Relaxed structures: SnSSe

The amount of Sb in strained SnSSe was varied, by putting it in place of one Se atom in cells of 24 and 12 atoms. In each cell the atoms and the lattice normal to the strained plane relaxed.

Sb substituting for Se in SnSSe (P63mc), under +1.6% of biaxial strain in the (0001) plane (on the ordered crystal's own axes), 12.5% Sb, relaxed in PBE+D3(BJ) (VASP):
{"group": "P3m1", "cell": {"a": 7.627, "c": 11.425}, "sites": [["S", "1b", "1/3", "2/3", 0.7601], ["S", "1c", "2/3", "1/3", 0.2549], ["S", "3d", 0.1678, 0.3357, 0.2574], ["S", "3d", 0.3189, 0.1595, 0.7712], ["Sb", "1a", 0, 0, 0.9175], ["Se", "1a", 0, 0, 0.496], ["Se", "3d", 0.0043, 0.5021, 0.493], ["Se", "3d", 0.0091, 0.5045, 0.9852], ["Sn", "1b", "1/3", "2/3", 0.1307], ["Sn", "1c", "2/3", "1/3", 0.6264], ["Sn", "3d", 0.1677, 0.3354, 0.6338], ["Sn", "3d", 0.338, 0.169, 0.1309]]}

Sb substituting for Se in SnSSe (P63mc), under +1.6% of biaxial strain in the (0001) plane (on the ordered crystal's own axes), 25% Sb, relaxed in PBE+D3(BJ) (VASP) (doubtful):
12
Lattice="3.8136 0 0 -1.9068 3.3027 0 0 0 23.1956" pbc="T T T"
Sn 1.907 1.101 1.54
S 0 2.202 2.991
Se 0 0 5.626
Sn 0 2.202 7.193
S 1.907 1.101 9.055
Sb 0 0 10.767
Sn 1.907 1.101 13.226
S 0 2.202 14.656
Se 0 0 17.376
Sn 0 2.202 18.978
S 1.907 1.101 20.418
Se 0 0 23.145
